Crystal record: HgPbSb2Te5 (P3m1)

HgPbSb2Te5 was built from HgGeSb2Te5 (P3m1; itself made from Ge2Sb2Te5 by substitution) by replacing Ge by Pb.

We optimised the atoms and lattice with plane-wave rev-vdW-DF2 in VASP, keeping the symmetry.

Computing times, on virtual CPUs of a shared server
Method | k-points | One run
rev-vdW-DF2 (VASP) | 7×7×2 | 4.9 min on 1 CPU
r2SCAN+rVV10 (VASP) | 7×7×2 | 12 min on 1 CPU
One run is the wall time to compute the 9-atom cell from scratch, at fixed geometry with those k-points, plus any analysis of its bands, orbitals and charges, which differs between methods.

Property | rev-vdW-DF2
Formation energy (eV/atom) | −0.150
Volume per atom (Å³) | 31.95

It has no band gap in rev-vdW-DF2.

The crystal is trigonal (P3m1). Its primitive cell in JSON:
{"lattice_angstrom": [[2.207, -3.8227, 0.0], [-4.4141, 0.0, 0.0], [0.0, 0.0, -17.0437]], "species": ["Pb", "Sb", "Sb", "Te", "Te", "Te", "Te", "Te", "Hg"], "fractional": [[0.6667, 0.3333, 0.897], [0.0, 0.0, 0.3244], [0.0, 0.0, 0.6672], [0.0, 0.0, 0.0124], [0.6667, 0.3333, 0.2133], [0.3333, 0.6667, 0.7805], [0.3333, 0.6667, 0.4222], [0.6667, 0.3333, 0.5694], [0.3333, 0.6667, 0.1135]]}

Hg has 6 Te at 3.06 to 3.08 Å; Sb has 6 Te at 3.04 to 3.20 Å.